Relaxed structures: K4HgP2

In K4HgP2, one K atom in 16 (10-fold site) was replaced by Sr or Ba. All runs used one cell of 28 atoms, in which the atoms and the lattice relaxed.

K4HgP2 (R-3m), relaxed in PBE+D3 (CP2K):
{"group": "R-3m", "cell": {"a": 5.671, "c": 26.879}, "sites": [["Hg", "3a", 0, 0, 0], ["K", "6c", 0, 0, 0.2088], ["K", "6c", 0, 0, 0.3933], ["P", "6c", 0, 0, 0.09]]}

Sr substituting for K (10-fold site) in K4HgP2 (R-3m), 1 in 16, relaxed in r2SCAN (VASP):
{"group": "R3m", "cell": {"a": 11.273, "c": 26.879}, "sites": [["Hg", "3a", 0, 0, 0.0055], ["Hg", "9b", 0.0041, 0.5021, 0.9977], ["K", "3a", 0, 0, 0.3874], ["K", "3a", 0, 0, 0.6081], ["K", "3a", 0, 0, 0.7936], ["K", "9b", 0.001, 0.5005, 0.3932], ["K", "9b", 0.0076, 0.5038, 0.6137], ["K", "9b", 0.1682, 0.3364, 0.54], ["K", "9b", 0.1705, 0.341, 0.1231], ["P", "3a", 0, 0, 0.0956], ["P", "3a", 0, 0, 0.916], ["P", "9b", 0.0202, 0.5101, 0.9079], ["P", "9b", 0.1674, 0.3347, 0.4201], ["Sr", "3a", 0, 0, 0.207]]}

Sr substituting for K (10-fold site) in K4HgP2 (R-3m), 1 in 16, relaxed in PBEsol (ABINIT):
{"group": "R3m", "cell": {"a": 11.19, "c": 26.657}, "sites": [["Hg", "3a", 0, 0, 0.0056], ["Hg", "9b", 0.0045, 0.5022, 0.9977], ["K", "3a", 0, 0, 0.3878], ["K", "3a", 0, 0, 0.6081], ["K", "3a", 0, 0, 0.7934], ["K", "9b", 0.0011, 0.5006, 0.3936], ["K", "9b", 0.0076, 0.5038, 0.6129], ["K", "9b", 0.1681, 0.3363, 0.5402], ["K", "9b", 0.1704, 0.3407, 0.1229], ["P", "3a", 0, 0, 0.0962], ["P", "3a", 0, 0, 0.9155], ["P", "9b", 0.0205, 0.5102, 0.9074], ["P", "9b", 0.1675, 0.3349, 0.4207], ["Sr", "3a", 0, 0, 0.2073]]}

Sr substituting for K (10-fold site) in K4HgP2 (R-3m), 1 in 16, relaxed in PBE+D3 (CP2K):
{"group": "R3m", "cell": {"a": 11.312, "c": 26.634}, "sites": [["Hg", "3a", 0, 0, 0.0048], ["Hg", "9b", 0.0043, 0.5022, 0.9976], ["K", "3a", 0, 0, 0.3887], ["K", "3a", 0, 0, 0.6067], ["K", "3a", 0, 0, 0.7917], ["K", "9b", 0.0002, 0.5001, 0.3979], ["K", "9b", 0.0094, 0.5047, 0.6106], ["K", "9b", 0.1677, 0.3353, 0.5417], ["K", "9b", 0.1717, 0.3433, 0.1212], ["P", "3a", 0, 0, 0.0965], ["P", "3a", 0, 0, 0.9136], ["P", "9b", 0.0212, 0.5106, 0.9061], ["P", "9b", 0.1674, 0.3348, 0.4217], ["Sr", "3a", 0, 0, 0.2075]]}

Ba substituting for K (10-fold site) in K4HgP2 (R-3m), 1 in 16, relaxed in r2SCAN (VASP) (doubtful):
{"group": "R3m", "cell": {"a": 11.306, "c": 27.07}, "sites": [["Ba", "3a", 0, 0, 0.2074], ["Hg", "3a", 0, 0, 0.0036], ["Hg", "9b", 0.0033, 0.5017, 0.9983], ["K", "3a", 0, 0, 0.3883], ["K", "3a", 0, 0, 0.6089], ["K", "3a", 0, 0, 0.7935], ["K", "9b", 0.0012, 0.5006, 0.3924], ["K", "9b", 0.0085, 0.5042, 0.6139], ["K", "9b", 0.1678, 0.3357, 0.5398], ["K", "9b", 0.1712, 0.3425, 0.1234], ["P", "3a", 0, 0, 0.0929], ["P", "3a", 0, 0, 0.9147], ["P", "9b", 0.0107, 0.5053, 0.909], ["P", "9b", 0.1671, 0.3341, 0.4202]]}

Ba substituting for K (10-fold site) in K4HgP2 (R-3m), 1 in 16, relaxed in PBEsol (ABINIT):
{"group": "R3m", "cell": {"a": 11.226, "c": 26.846}, "sites": [["Ba", "3a", 0, 0, 0.2077], ["Hg", "3a", 0, 0, 0.0036], ["Hg", "9b", 0.0035, 0.5018, 0.9983], ["K", "3a", 0, 0, 0.3884], ["K", "3a", 0, 0, 0.6084], ["K", "3a", 0, 0, 0.7933], ["K", "9b", 0.0014, 0.5007, 0.3928], ["K", "9b", 0.0087, 0.5043, 0.6132], ["K", "9b", 0.1678, 0.3357, 0.54], ["K", "9b", 0.1712, 0.3423, 0.1232], ["P", "3a", 0, 0, 0.0934], ["P", "3a", 0, 0, 0.9142], ["P", "9b", 0.0108, 0.5054, 0.9086], ["P", "9b", 0.1671, 0.3342, 0.4208]]}

Ba substituting for K (10-fold site) in K4HgP2 (R-3m), 1 in 16, relaxed in PBE+D3 (CP2K):
{"group": "R3m", "cell": {"a": 11.347, "c": 26.872}, "sites": [["Ba", "3a", 0, 0, 0.2083], ["Hg", "3a", 0, 0, 0.003], ["Hg", "9b", 0.0034, 0.5017, 0.9985], ["K", "3a", 0, 0, 0.3917], ["K", "3a", 0, 0, 0.6062], ["K", "3a", 0, 0, 0.7919], ["K", "9b", 0.0021, 0.5011, 0.3953], ["K", "9b", 0.0096, 0.5048, 0.6109], ["K", "9b", 0.1676, 0.3351, 0.5414], ["K", "9b", 0.171, 0.3421, 0.1218], ["P", "3a", 0, 0, 0.0938], ["P", "3a", 0, 0, 0.9126], ["P", "9b", 0.0101, 0.505, 0.9076], ["P", "9b", 0.1671, 0.3343, 0.4219]]}
